Relaxed structures: Ir2Ni

Films of Ir2Ni with (0001) faces were cut to different thicknesses. Each has the bulk's composition, and bare surfaces. Indices refer to the conventional cell of the ordered crystal (P-3m1). On the cubic axes of the simpler crystal in which Ni and Ir aren't told apart, (0001) is of the type {111}. The in-plane lattice was held at the bulk's, and all atoms relaxed.

Ir2Ni (P-3m1), spin-polarized, relaxed in PBE (VASP):
{"group": "P-3m1", "cell": {"a": 2.7, "c": 6.404}, "sites": [["Ir", "2d", "1/3", "2/3", 0.3248], ["Ni", "1a", 0, 0, 0]]}

The (0001) surface of Ir2Ni (P-3m1), 6.4 Å film, spin-polarized, relaxed in PBE (VASP):
3
Lattice="2.6997 0 0 -1.3499 2.338 0 0 0 17.1602" pbc="T T F"
Ir 1.35 0.779 6.535
Ni 0 0 8.58
Ir 0 1.559 10.625

The (0001) surface of Ir2Ni (P-3m1), 12.8 Å film, spin-polarized, relaxed in PBE (VASP):
6
Lattice="2.6997 0 0 -1.3499 2.338 0 0 0 23.5646" pbc="T T F"
Ir 1.35 0.779 6.542
Ni 0 0 8.577
Ir 0 1.559 10.663
Ir 1.35 0.779 12.902
Ni 0 0 14.988
Ir 0 1.559 17.023

The (0001) surface of Ir2Ni (P-3m1), 19.2 Å film, spin-polarized, relaxed in PBE (VASP):
9
Lattice="2.6997 0 0 -1.3499 2.338 0 0 0 29.9689" pbc="T T F"
Ir 1.35 0.779 6.545
Ni 0 0 8.579
Ir 0 1.559 10.657
Ir 1.35 0.779 12.898
Ni 0 0 14.984
Ir 0 1.559 17.071
Ir 1.35 0.779 19.312
Ni 0 0 21.39
Ir 0 1.559 23.424
